Relaxed structures: TiNiSi

In TiNiSi, one Si atom in 9 (next to 3 Ni and 6 Ti) was replaced by Ga or Ge. All runs used one cell of 27 atoms, in which the atoms and the lattice relaxed.

TiNiSi (P-62m), relaxed in BEEF-vdW (VASP):
{"group": "P-62m", "cell": {"a": 6.121, "c": 3.675}, "sites": [["Ni", "3f", 0, 0.7522, 0], ["Si", "1b", 0, 0, 0.5], ["Si", "2c", "1/3", "2/3", 0], ["Ti", "3g", 0, 0.4233, 0.5]]}

TiNiSi (P-62m), relaxed in r2SCAN+SOC (our DFT code):
{"group": "P-62m", "cell": {"a": 6.057, "c": 3.667}, "sites": [["Ni", "3g", 0, 0.2474, 0.5], ["Si", "1a", 0, 0, 0], ["Si", "2d", "1/3", "2/3", 0.5], ["Ti", "3f", 0, 0.575, 0]]}

TiNiSi (P-62m), relaxed in HSE06 (our DFT code):
{"group": "P-62m", "cell": {"a": 6.053, "c": 3.651}, "sites": [["Ni", "3f", 0, 0.2498, 0], ["Si", "1b", 0, 0, 0.5], ["Si", "2c", "1/3", "2/3", 0], ["Ti", "3g", 0, 0.5737, 0.5]]}

TiNiSi (P-62m), relaxed in HSE12s (our DFT code):
{"group": "P-62m", "cell": {"a": 6.044, "c": 3.64}, "sites": [["Ni", "3f", 0, 0.2505, 0], ["Si", "1b", 0, 0, 0.5], ["Si", "2c", "1/3", "2/3", 0], ["Ti", "3g", 0, 0.5731, 0.5]]}

Ga substituting for Si (next to 3 Ni and 6 Ti) in TiNiSi (P-62m), 1 in 9, relaxed in r2SCAN (our DFT code):
{"group": "R3", "cell": {"a": 10.521, "c": 11.019}, "sites": [["Ga", "3a", 0, 0, 0.4999], ["Ni", "9b", 0.0742, 0.5806, 0.1664], ["Ni", "9b", 0.0823, 0.8313, 0.1665], ["Ni", "9b", 0.0825, 0.583, 0.5003], ["Si", "3a", 0, 0, 0.1676], ["Si", "3a", 0, 0, 0.8327], ["Si", "9b", 0.0002, 0.666, 0.3333], ["Si", "9b", 0.0012, 0.3339, 0.1667], ["Ti", "9b", 0.19, 0.474, 0.3345], ["Ti", "9b", 0.1908, 0.4735, 0.999], ["Ti", "9b", 0.1908, 0.0494, 0]]}

Ga substituting for Si (next to 3 Ni and 6 Ti) in TiNiSi (P-62m), 1 in 9, relaxed in PBEsol (our DFT code):
{"group": "R3", "cell": {"a": 10.488, "c": 10.951}, "sites": [["Ga", "3a", 0, 0, 0.1666], ["Ni", "9b", 0.0745, 0.581, 0.8329], ["Ni", "9b", 0.082, 0.8308, 0.8332], ["Ni", "9b", 0.0824, 0.5834, 0.167], ["Si", "3a", 0, 0, 0.4992], ["Si", "3a", 0, 0, 0.8344], ["Si", "9b", 0.0003, 0.6659, 0.9999], ["Si", "9b", 0.001, 0.3337, 0.8334], ["Ti", "9b", 0.1902, 0.4736, 0.001], ["Ti", "9b", 0.191, 0.05, 0.6667], ["Ti", "9b", 0.1911, 0.473, 0.6658]]}

Ga substituting for Si (next to 3 Ni and 6 Ti) in TiNiSi (P-62m), 1 in 9, relaxed in BEEF-vdW (VASP):
{"group": "R3", "cell": {"a": 10.639, "c": 11.039}, "sites": [["Ga", "3a", 0, 0, 0.1665], ["Ni", "9b", 0.0745, 0.5804, 0.8329], ["Ni", "9b", 0.0823, 0.8314, 0.8332], ["Ni", "9b", 0.0827, 0.5829, 0.1672], ["Si", "3a", 0, 0, 0.4993], ["Si", "3a", 0, 0, 0.8343], ["Si", "9b", 0.0005, 0.6659, 0.9999], ["Si", "9b", 0.0013, 0.3339, 0.8334], ["Ti", "9b", 0.1902, 0.473, 0.0015], ["Ti", "9b", 0.1913, 0.4722, 0.6652], ["Ti", "9b", 0.1914, 0.0508, 0.6667]]}

Ga substituting for Si (next to 3 Ni and 6 Ti) in TiNiSi (P-62m), 1 in 9, relaxed in r2SCAN+SOC (our DFT code):
{"group": "R3", "cell": {"a": 10.52, "c": 11.019}, "sites": [["Ga", "3a", 0, 0, 0.1665], ["Ni", "9b", 0.0742, 0.5806, 0.833], ["Ni", "9b", 0.0823, 0.5844, 0.4998], ["Ni", "9b", 0.0825, 0.5831, 0.1672], ["Si", "3a", 0, 0, 0.4994], ["Si", "3a", 0, 0, 0.8343], ["Si", "9b", 0.0005, 0.6661, 0.9999], ["Si", "9b", 0.0012, 0.3339, 0.8334], ["Ti", "9b", 0.1899, 0.4741, 0.0011], ["Ti", "9b", 0.1908, 0.0495, 0.6667], ["Ti", "9b", 0.1908, 0.4735, 0.6656]]}

Ga substituting for Si (next to 3 Ni and 6 Ti) in TiNiSi (P-62m), 1 in 9, relaxed in HSE06 (our DFT code):
{"group": "R3", "cell": {"a": 10.511, "c": 10.978}, "sites": [["Ga", "3a", 0, 0, 0.1665], ["Ni", "9b", 0.0744, 0.5795, 0.8329], ["Ni", "9b", 0.083, 0.5834, 0.4996], ["Ni", "9b", 0.0833, 0.5823, 0.1673], ["Si", "3a", 0, 0, 0.4993], ["Si", "3a", 0, 0, 0.8344], ["Si", "9b", 0.0004, 0.6679, 0.3333], ["Si", "9b", 0.0011, 0.334, 0.8334], ["Ti", "9b", 0.1888, 0.4747, 0.0013], ["Ti", "9b", 0.1899, 0.4738, 0.6655], ["Ti", "9b", 0.1901, 0.0482, 0.6667]]}

Ga substituting for Si (next to 3 Ni and 6 Ti) in TiNiSi (P-62m), 1 in 9, relaxed in HSE12s (our DFT code):
{"group": "R3", "cell": {"a": 10.493, "c": 10.95}, "sites": [["Ga", "3a", 0, 0, 0.1664], ["Ni", "9b", 0.0745, 0.5791, 0.8329], ["Ni", "9b", 0.0831, 0.5831, 0.4996], ["Ni", "9b", 0.0835, 0.582, 0.1674], ["Si", "3a", 0, 0, 0.4994], ["Si", "3a", 0, 0, 0.8344], ["Si", "9b", 0.0004, 0.6679, 0.3333], ["Si", "9b", 0.0012, 0.3341, 0.8333], ["Ti", "9b", 0.1886, 0.4748, 0.0015], ["Ti", "9b", 0.1896, 0.4739, 0.6652], ["Ti", "9b", 0.19, 0.0479, 0.6668]]}

Ge substituting for Si (next to 3 Ni and 6 Ti) in TiNiSi (P-62m), 1 in 9, relaxed in r2SCAN (our DFT code):
{"group": "R3", "cell": {"a": 10.523, "c": 11.0}, "sites": [["Ge", "3a", 0, 0, 0.1669], ["Ni", "9b", 0.0766, 0.5812, 0.8334], ["Ni", "9b", 0.0822, 0.8315, 0.8334], ["Ni", "9b", 0.0825, 0.5833, 0.1665], ["Si", "3a", 0, 0, 0.4996], ["Si", "3a", 0, 0, 0.8335], ["Si", "9b", 0.0001, 0.6672, 0.6667], ["Si", "9b", 0.0001, 0.3341, 0.5], ["Ti", "9b", 0.1907, 0.473, 0.0013], ["Ti", "9b", 0.1911, 0.4734, 0.6656], ["Ti", "9b", 0.1916, 0.05, 0.6665]]}

Ge substituting for Si (next to 3 Ni and 6 Ti) in TiNiSi (P-62m), 1 in 9, relaxed in PBEsol (our DFT code):
{"group": "R3", "cell": {"a": 10.489, "c": 10.935}, "sites": [["Ge", "3a", 0, 0, 0.1669], ["Ni", "9b", 0.0768, 0.5816, 0.8332], ["Ni", "9b", 0.0819, 0.831, 0.8335], ["Ni", "9b", 0.0823, 0.5835, 0.1665], ["Si", "3a", 0, 0, 0.4996], ["Si", "3a", 0, 0, 0.8335], ["Si", "9b", 0.0002, 0.3341, 0.5], ["Si", "9b", 0.0008, 0.6669, 0.3333], ["Ti", "9b", 0.1909, 0.4729, 0.0012], ["Ti", "9b", 0.1915, 0.4732, 0.6657], ["Ti", "9b", 0.1917, 0.0502, 0.6665]]}

Ge substituting for Si (next to 3 Ni and 6 Ti) in TiNiSi (P-62m), 1 in 9, relaxed in BEEF-vdW (VASP):
{"group": "R3", "cell": {"a": 10.637, "c": 11.023}, "sites": [["Ge", "3a", 0, 0, 0.5002], ["Ni", "9b", 0.0768, 0.5811, 0.1665], ["Ni", "9b", 0.0822, 0.8317, 0.1669], ["Ni", "9b", 0.0827, 0.5831, 0.4998], ["Si", "3a", 0, 0, 0.1669], ["Si", "3a", 0, 0, 0.8329], ["Si", "9b", 0.0001, 0.3342, 0.8333], ["Si", "9b", 0.0011, 0.6671, 0.6667], ["Ti", "9b", 0.191, 0.4723, 0.3348], ["Ti", "9b", 0.1918, 0.4726, 0.9988], ["Ti", "9b", 0.1919, 0.0507, 0.9998]]}

Ge substituting for Si (next to 3 Ni and 6 Ti) in TiNiSi (P-62m), 1 in 9, relaxed in r2SCAN+SOC (our DFT code):
{"group": "R3", "cell": {"a": 10.524, "c": 10.999}, "sites": [["Ge", "3a", 0, 0, 0.5002], ["Ni", "9b", 0.0766, 0.5812, 0.1666], ["Ni", "9b", 0.0822, 0.8315, 0.1668], ["Ni", "9b", 0.0825, 0.5833, 0.4999], ["Si", "3a", 0, 0, 0.1669], ["Si", "3a", 0, 0, 0.833], ["Si", "9b", 0.0001, 0.3341, 0.8333], ["Si", "9b", 0.0008, 0.6669, 0.6667], ["Ti", "9b", 0.1906, 0.473, 0.3346], ["Ti", "9b", 0.1912, 0.4733, 0.9989], ["Ti", "9b", 0.1915, 0.0498, 0.9998]]}

Ge substituting for Si (next to 3 Ni and 6 Ti) in TiNiSi (P-62m), 1 in 9, relaxed in HSE06 (our DFT code):
{"group": "R3", "cell": {"a": 10.519, "c": 10.947}, "sites": [["Ge", "3a", 0, 0, 0.5002], ["Ni", "9b", 0.0774, 0.5803, 0.1667], ["Ni", "9b", 0.0831, 0.8332, 0.1668], ["Ni", "9b", "1/12", 0.5824, 0.4998], ["Si", "3a", 0, 0, 0.1669], ["Si", "3a", 0, 0, 0.8329], ["Si", "9b", 0.0002, 0.334, 0.8333], ["Si", "9b", 0.0007, 0.6669, 0.6667], ["Ti", "9b", 0.19, 0.4734, 0.3345], ["Ti", "9b", 0.1907, 0.4737, 0.999], ["Ti", "9b", 0.1911, 0.0491, 0.9998]]}

Ge substituting for Si (next to 3 Ni and 6 Ti) in TiNiSi (P-62m), 1 in 9, relaxed in HSE12s (our DFT code):
{"group": "R3", "cell": {"a": 10.503, "c": 10.914}, "sites": [["Ge", "3a", 0, 0, 0.5002], ["Ni", "9b", 0.0776, 0.5799, 0.1667], ["Ni", "9b", 0.0834, 0.8337, 0.1668], ["Ni", "9b", 0.0836, 0.5822, 0.4998], ["Si", "3a", 0, 0, 0.167], ["Si", "3a", 0, 0, 0.8329], ["Si", "9b", 0.0002, 0.334, 0.8333], ["Si", "9b", 0.0007, 0.6669, 0.6667], ["Ti", "9b", 0.1898, 0.4736, 0.3345], ["Ti", "9b", 0.1905, 0.4738, 0.999], ["Ti", "9b", 0.1908, 0.0487, 0.9998]]}
